Relaxed structures: NiB

Biaxial strain was applied to NiB in the (001) plane. Positive strain is tensile. The atoms and the rest of the lattice relaxed, so that the only stress is the imposed one.

NiB (Cmcm), +1% biaxial strain in the (001) plane, relaxed in PBEsol (our DFT code):
{"group": "Cmcm", "cell": {"a": 2.923, "b": 7.375, "c": 2.94}, "sites": [["B", "4c", 0, 0.4317, 0.25], ["Ni", "4c", 0, 0.1468, 0.25]]}

NiB (Cmcm), +1% biaxial strain in the (001) plane, relaxed in rev-vdW-DF2 (VASP):
{"group": "Cmcm", "cell": {"a": 2.967, "b": 7.41, "c": 2.944}, "sites": [["B", "4c", 0, 0.4327, 0.25], ["Ni", "4c", 0, 0.1474, 0.25]]}

NiB (Cmcm), +1% biaxial strain in the (001) plane, relaxed in r2SCAN (our DFT code):
{"group": "Cmcm", "cell": {"a": 2.95, "b": 7.377, "c": 2.936}, "sites": [["B", "4c", 0, 0.4319, 0.25], ["Ni", "4c", 0, 0.1466, 0.25]]}

NiB (Cmcm), +2% biaxial strain in the (001) plane, relaxed in PBEsol (our DFT code):
{"group": "Cmcm", "cell": {"a": 2.952, "b": 7.448, "c": 2.912}, "sites": [["B", "4c", 0, 0.4315, 0.25], ["Ni", "4c", 0, 0.1467, 0.25]]}

NiB (Cmcm), +2% biaxial strain in the (001) plane, relaxed in rev-vdW-DF2 (VASP):
{"group": "Cmcm", "cell": {"a": 2.996, "b": 7.483, "c": 2.918}, "sites": [["B", "4c", 0, 0.4325, 0.75], ["Ni", "4c", 0, 0.1473, 0.75]]}

NiB (Cmcm), +2% biaxial strain in the (001) plane, relaxed in r2SCAN (our DFT code):
{"group": "Cmcm", "cell": {"a": 2.98, "b": 7.45, "c": 2.91}, "sites": [["B", "4c", 0, 0.4318, 0.75], ["Ni", "4c", 0, 0.1466, 0.75]]}

NiB (Cmcm), +3% biaxial strain in the (001) plane, relaxed in PBEsol (our DFT code):
{"group": "Cmcm", "cell": {"a": 2.981, "b": 7.521, "c": 2.885}, "sites": [["B", "4c", 0, 0.4312, 0.75], ["Ni", "4c", 0, 0.1466, 0.75]]}

NiB (Cmcm), +3% biaxial strain in the (001) plane, relaxed in rev-vdW-DF2 (VASP):
{"group": "Cmcm", "cell": {"a": 3.026, "b": 7.557, "c": 2.892}, "sites": [["B", "4c", 0, 0.4323, 0.25], ["Ni", "4c", 0, 0.1473, 0.25]]}

NiB (Cmcm), +3% biaxial strain in the (001) plane, relaxed in r2SCAN (our DFT code):
{"group": "Cmcm", "cell": {"a": 3.009, "b": 7.523, "c": 2.885}, "sites": [["B", "4c", 0, 0.4316, 0.25], ["Ni", "4c", 0, 0.1465, 0.25]]}

NiB (Cmcm), +3% biaxial strain in the (001) plane, relaxed in WC (SIESTA):
{"group": "Cmcm", "cell": {"a": 2.983, "b": 7.558, "c": 2.899}, "sites": [["B", "4c", 0, 0.4304, 0.25], ["Ni", "4c", 0, 0.1467, 0.25]]}

NiB (Cmcm), +3% biaxial strain in the (001) plane, other dimensions held, relaxed in PBEsol (our DFT code):
{"group": "Cmcm", "cell": {"a": 2.981, "b": 7.521, "c": 2.968}, "sites": [["B", "4c", 0, 0.4326, 0.75], ["Ni", "4c", 0, 0.1461, 0.75]]}

NiB (Cmcm), +3% biaxial strain in the (001) plane, other dimensions held, relaxed in rev-vdW-DF2 (VASP):
{"group": "Cmcm", "cell": {"a": 3.026, "b": 7.557, "c": 2.971}, "sites": [["B", "4c", 0, 0.4338, 0.25], ["Ni", "4c", 0, 0.1469, 0.25]]}

NiB (Cmcm), +3% biaxial strain in the (001) plane, other dimensions held, relaxed in r2SCAN (our DFT code):
{"group": "Cmcm", "cell": {"a": 3.009, "b": 7.523, "c": 2.962}, "sites": [["B", "4c", 0, 0.4329, 0.25], ["Ni", "4c", 0, 0.1461, 0.25]]}
